Computed properties of Mn2MoO6 (Cm)

The starting structure is that of MnO2 (C2/m), with 1/3 of the Mn replaced by Mo in one ordered arrangement.

Method
Structure relaxed by PBE in our DFT code. Also run on that structure: LDA (Quantum ESPRESSO). Relaxed separately: the machine-learned potential MACE-MPA-0.

Computing times, on virtual CPUs of a shared Intel Xeon (Granite Rapids) server
Method | k-points | One run
PBE (our DFT code) | 11×7×11 | 1.8 min on 12 CPUs
LDA (Quantum ESPRESSO) | 11×7×11 | not given
r2SCAN (our DFT code) | 11×7×11 | 96 s on 8 CPUs
HSE06 (our DFT code) | 6×4×6 | 7.7 min on 8 CPUs
MACE-MPA-0 | n/a | under 1 s on 1 CPU
One run is the wall time to compute the 9-atom cell from scratch, at fixed geometry with those k-points, plus any analysis of its bands, orbitals and charges, which differs between methods.

The density of states is a broadened average over interpolated bands, and can be 20% or more from the value at the Fermi level itself. The formation energy's elemental references include antiferromagnetic fcc Mn. Bulk Mn2MoO6 was computed with parallel spins. At its relaxed geometry under PBE, the lower of two antiparallel starts ends about 55 meV per magnetic atom lower, so the moment, gap and stability given are not the ground state's.

Structure
The crystal is monoclinic (Cm). Its primitive cell in extended XYZ format, in Å:
9
Lattice="0 2.9015 0 0.1132 0 4.8136 7.028 -1.4508 0.2378" pbc="T T T"
O 6.161 0 4.177
O 0.963 1.451 0.888
O 5.765 1.451 1.808
O 1.451 0 3.403
O 3.901 1.451 3.477
O 3.368 0 1.492
Mn 7.013 1.451 5.041
Mn 4.892 0 2.708
Mo 2.191 1.451 2.264

Properties
Formation energy (eV/atom): PBE gives −1.721
Spin moment per atom (μB): PBE gives 0.74, LDA gives 0.71
Volume per atom (Å³): PBE gives 10.90, MACE-MPA-0 gives 11.71
Density of states at E_F (states/eV per atom): PBE gives 0.35, LDA gives 0.47

It has no band gap in PBE, and the states at the Fermi level are mainly Mn d and Mo d.

Stability
At 0 K, MACE-MPA-0 finds it unstable against strain.